Relaxed structures: HgGeSe

Films of HgGeSe with (100) faces were cut to different thicknesses. Each has the bulk's composition, and bare surfaces. Indices refer to the conventional cell of the ordered crystal (P21/m). On the tetragonal axes of the simpler crystal in which Ge and Se aren't told apart, (100) is of the type {100}. The in-plane lattice was held at the bulk's, and all atoms relaxed.

HgGeSe (P21/m), relaxed in PBEsol:
{"group": "P2_1/m", "cell": {"a": 3.952, "b": 3.952, "c": 8.936, "beta": 90.19}, "sites": [["Ge", "2e", 0.242, 0.75, 0.8603], ["Hg", "2e", 0.2506, 0.75, 0.5415], ["Se", "2e", 0.2507, 0.75, 0.1501]]}

The (100) surface of HgGeSe (P21/m), 3.9 Å film, relaxed in PBEsol:
6
Lattice="3.9522 0 0 0 8.9341 0 0 0 15.0239" pbc="T T F"
Hg 2.964 4.911 6.416
Ge 2.964 7.811 6.578
Se 2.964 1.588 6.816
Se 0.988 7.514 8.207
Ge 0.988 1.292 8.446
Hg 0.988 4.191 8.608

The (100) surface of HgGeSe (P21/m), 3.9 Å film, relaxed in r2SCAN (doubtful: this method may have relaxed the cell to another structure than the given one):
6
Lattice="3.9014 0 0 0 9.6614 0 0 0 15.0239" pbc="T T F"
Hg 2.926 5.569 6.434
Ge 2.926 8.619 6.493
Se 2.926 1.584 6.889
Se 0.975 8.259 8.135
Ge 0.975 1.225 8.531
Hg 0.975 4.274 8.59

The (100) surface of HgGeSe (P21/m), 7.9 Å film, relaxed in PBEsol:
12
Lattice="3.9522 0 0 0 8.9341 0 0 0 18.9505" pbc="T T F"
Hg 2.964 5.135 6.174
Se 2.964 1.728 6.614
Ge 2.964 8.07 6.619
Ge 0.988 1.614 8.287
Hg 0.988 4.455 8.339
Se 0.988 7.748 8.256
Hg 2.964 4.731 10.611
Se 2.964 1.438 10.694
Ge 2.964 7.573 10.664
Ge 0.988 1.116 12.331
Se 0.988 7.458 12.337
Hg 0.988 4.051 12.776

The (100) surface of HgGeSe (P21/m), 7.9 Å film, relaxed in r2SCAN (doubtful: this method may have relaxed the cell to another structure than the given one):
12
Lattice="3.9014 0 0 0 9.6614 0 0 0 18.9505" pbc="T T F"
Hg 2.926 5.75 6.407
Ge 2.926 8.787 6.426
Se 2.926 1.723 6.519
Se 0.975 8.514 8.09
Ge 0.975 1.555 8.191
Hg 0.975 4.391 8.435
Hg 2.926 5.543 10.516
Ge 2.926 8.379 10.76
Se 2.926 1.42 10.861
Se 0.975 8.211 12.431
Ge 0.975 1.147 12.524
Hg 0.975 4.184 12.543

The (100) surface of HgGeSe (P21/m), 11.8 Å film, relaxed in PBEsol:
18
Lattice="3.9522 0 0 0 8.9341 0 0 0 22.8771" pbc="T T F"
Hg 2.964 5.242 6.036
Se 2.964 1.798 6.53
Ge 2.964 8.18 6.6
Ge 0.988 1.738 8.226
Hg 0.988 4.555 8.18
Se 0.988 7.846 8.249
Hg 2.964 5.005 10.388
Se 2.964 1.572 10.553
Ge 2.964 7.86 10.607
Ge 0.988 1.41 12.27
Se 0.988 7.698 12.324
Hg 0.988 4.265 12.489
Se 2.964 1.424 14.628
Hg 2.964 4.716 14.697
Ge 2.964 7.533 14.651
Ge 0.988 1.091 16.277
Se 0.988 7.472 16.347
Hg 0.988 4.028 16.841

The (100) surface of HgGeSe (P21/m), 11.8 Å film, relaxed in r2SCAN (doubtful: this method may have relaxed the cell to another structure than the given one):
18
Lattice="3.9014 0 0 0 9.6614 0 0 0 22.8771" pbc="T T F"
Se 2.926 1.842 6.319
Hg 2.926 5.86 6.328
Ge 2.926 8.915 6.29
Ge 0.975 1.704 7.997
Se 0.975 8.659 7.965
Hg 0.975 4.525 8.394
Hg 2.926 5.711 10.456
Se 2.926 1.561 10.567
Ge 2.926 8.579 10.615
Ge 0.975 1.447 12.262
Se 0.975 8.464 12.31
Hg 0.975 4.314 12.421
Hg 2.926 5.501 14.483
Se 2.926 1.366 14.913
Ge 2.926 8.321 14.88
Hg 0.975 4.165 16.549
Ge 0.975 1.11 16.587
Se 0.975 8.183 16.558

The (100) surface of HgGeSe (P21/m), 15.7 Å film, relaxed in PBEsol:
24
Lattice="3.9522 0 0 0 8.9341 0 0 0 26.8037" pbc="T T F"
Hg 2.964 5.365 5.97
Se 2.964 1.901 6.474
Ge 2.964 8.296 6.571
Hg 0.988 4.679 8.096
Ge 0.988 1.858 8.177
Se 0.988 7.966 8.23
Hg 2.964 5.125 10.253
Se 2.964 1.696 10.489
Ge 2.964 8.023 10.563
Ge 0.988 1.585 12.243
Hg 0.988 4.486 12.331
Se 0.988 7.845 12.307
Se 2.964 1.51 14.497
Hg 2.964 4.868 14.473
Ge 2.964 7.769 14.561
Ge 0.988 1.332 16.241
Se 0.988 7.659 16.315
Hg 0.988 4.23 16.55
Se 2.964 1.389 18.573
Ge 2.964 7.497 18.627
Hg 2.964 4.675 18.707
Ge 0.988 1.058 20.232
Se 0.988 7.454 20.33
Hg 0.988 3.99 20.834

The (100) surface of HgGeSe (P21/m), 15.7 Å film, relaxed in r2SCAN (doubtful: this method may have relaxed the cell to another structure than the given one):
24
Lattice="3.9014 0 0 0 9.6614 0 0 0 26.8037" pbc="T T F"
Ge 2.926 9.094 6.126
Se 2.926 2.018 6.153
Hg 2.926 6.031 6.187
Ge 0.975 1.877 7.834
Se 0.975 8.836 7.803
Hg 0.975 4.702 8.272
Se 2.926 1.726 10.395
Hg 2.926 5.868 10.353
Ge 2.926 8.756 10.45
Ge 0.975 1.618 12.099
Se 0.975 8.63 12.155
Hg 0.975 4.489 12.348
Hg 2.926 5.627 14.456
Se 2.926 1.486 14.649
Ge 2.926 8.498 14.704
Ge 0.975 1.36 16.354
Se 0.975 8.39 16.409
Hg 0.975 4.248 16.45
Hg 2.926 5.414 18.531
Se 2.926 1.28 19.001
Ge 2.926 8.239 18.97
Hg 0.975 4.085 20.616
Ge 0.975 1.022 20.678
Se 0.975 8.098 20.65
